Relaxed structures: Ge2BiSb3Te8

In Ge2BiSb3Te8, every Te atom was replaced by S or Se. Each began in the structure of Ge2BiSb3Te8, and the atoms and the lattice relaxed within its symmetry.

Ge2BiSb3Te8 (Pm), relaxed in PBEsol (VASP):
{"group": "Pm", "cell": {"a": 7.339, "b": 4.269, "c": 13.39, "beta": 100.74}, "sites": [["Bi", "1a", 0.1333, 0, 0.4324], ["Ge", "1a", 0.0019, 0, 0.0057], ["Ge", "1b", 0.5044, 0.5, 0.9952], ["Sb", "1a", 0.8434, 0, 0.579], ["Sb", "1b", 0.3729, 0.5, 0.5862], ["Sb", "1b", 0.6355, 0.5, 0.4171], ["Te", "1a", 0.2924, 0, 0.8687], ["Te", "1a", 0.4272, 0, 0.2897], ["Te", "1a", 0.5668, 0, 0.731], ["Te", "1a", 0.7146, 0, 0.1138], ["Te", "1b", 0.0646, 0.5, 0.7032], ["Te", "1b", 0.2169, 0.5, 0.1166], ["Te", "1b", 0.8006, 0.5, 0.8712], ["Te", "1b", 0.9255, 0.5, 0.2901]]}

Ge2BiSb3Te8 (Pm), relaxed in r2SCAN+rVV10 (VASP):
{"group": "Pm", "cell": {"a": 7.346, "b": 4.291, "c": 13.897, "beta": 100.9}, "sites": [["Bi", "1a", 0.1403, 0, 0.4466], ["Ge", "1a", 0.0017, 0, 0.0093], ["Ge", "1b", 0.5072, 0.5, 0.9911], ["Sb", "1a", 0.8361, 0, 0.5774], ["Sb", "1b", 0.3772, 0.5, 0.5898], ["Sb", "1b", 0.6381, 0.5, 0.4118], ["Te", "1a", 0.2845, 0, 0.8601], ["Te", "1a", 0.4259, 0, 0.2973], ["Te", "1a", 0.5662, 0, 0.7441], ["Te", "1a", 0.7094, 0, 0.1042], ["Te", "1b", 0.0624, 0.5, 0.6902], ["Te", "1b", 0.2153, 0.5, 0.1082], ["Te", "1b", 0.8017, 0.5, 0.8667], ["Te", "1b", 0.9341, 0.5, 0.3031]]}

Ge2BiSb3Se8 (Pm), relaxed in r2SCAN+rVV10 (VASP):
{"group": "Pm", "cell": {"a": 6.329, "b": 3.718, "c": 16.239, "beta": 92.01}, "sites": [["Bi", "1a", 0.7528, 0, 0.5451], ["Ge", "1a", 0.9842, 0, 0.9974], ["Ge", "1b", 0.4859, 0.5, 0.9957], ["Sb", "1a", 0.2814, 0, 0.4602], ["Sb", "1b", 0.1855, 0.5, 0.6382], ["Sb", "1b", 0.8521, 0.5, 0.3642], ["Se", "1a", 0.1563, 0, 0.7496], ["Se", "1a", 0.3288, 0, 0.0871], ["Se", "1a", 0.6451, 0, 0.905], ["Se", "1a", 0.8455, 0, 0.2526], ["Se", "1b", 0.1408, 0.5, 0.9061], ["Se", "1b", 0.3917, 0.5, 0.3535], ["Se", "1b", 0.6224, 0.5, 0.6581], ["Se", "1b", 0.8275, 0.5, 0.0872]]}
